Relaxed structures: IrO2

The outermost plane of O on both faces of a (100) film of IrO2 was replaced by S or Se. The film has 15 atoms in its cell. They relaxed, at the in-plane lattice that an earlier step gave it.

A (100) film of IrO2, about 11 Å thick, relaxed in PBEsol (VASP):
15
Lattice="4.479 0 0 0 3.1562 0 0 0 23.684" pbc="T T F"
O 3.837 1.578 6.373
Ir 4.472 0 7.309
O 0.964 1.578 8.101
O 3.201 0 8.824
Ir 2.235 1.578 9.576
O 1.328 0 10.402
O 3.577 1.578 11.024
Ir 0 0 11.842
O 0.902 1.578 12.66
O 3.151 0 13.282
Ir 2.244 1.578 14.108
O 1.278 0 14.86
O 3.515 1.578 15.583
Ir 0.007 0 16.375
O 0.642 1.578 17.311

A (100) film of IrO2, about 11 Å thick, with S for the outermost O, relaxed in PBEsol (VASP):
15
Lattice="4.479 0 0 0 3.1562 0 0 0 23.8823" pbc="T T F"
S 3.656 1.578 6.038
Ir 4.402 0 7.324
O 1.009 1.578 8.179
O 3.191 0 8.926
Ir 2.229 1.578 9.669
O 1.331 0 10.498
O 3.579 1.578 11.129
Ir 0 0 11.941
O 0.9 1.578 12.754
O 3.148 0 13.384
Ir 2.25 1.578 14.213
O 1.288 0 14.957
O 3.47 1.578 15.703
Ir 0.077 0 16.558
S 0.823 1.578 17.844

A (100) film of IrO2, about 11 Å thick, with Se for the outermost O, relaxed in PBEsol (VASP):
15
Lattice="4.479 0 0 0 3.1562 0 0 0 23.8823" pbc="T T F"
Se 3.508 1.578 5.91
Ir 4.393 0 7.332
O 1.002 1.578 8.182
O 3.19 0 8.922
Ir 2.229 1.578 9.668
O 1.331 0 10.498
O 3.581 1.578 11.127
Ir 0 0 11.941
O 0.898 1.578 12.755
O 3.148 0 13.384
Ir 2.25 1.578 14.215
O 1.289 0 14.96
O 3.477 1.578 15.701
Ir 0.086 0 16.551
Se 0.971 1.578 17.972
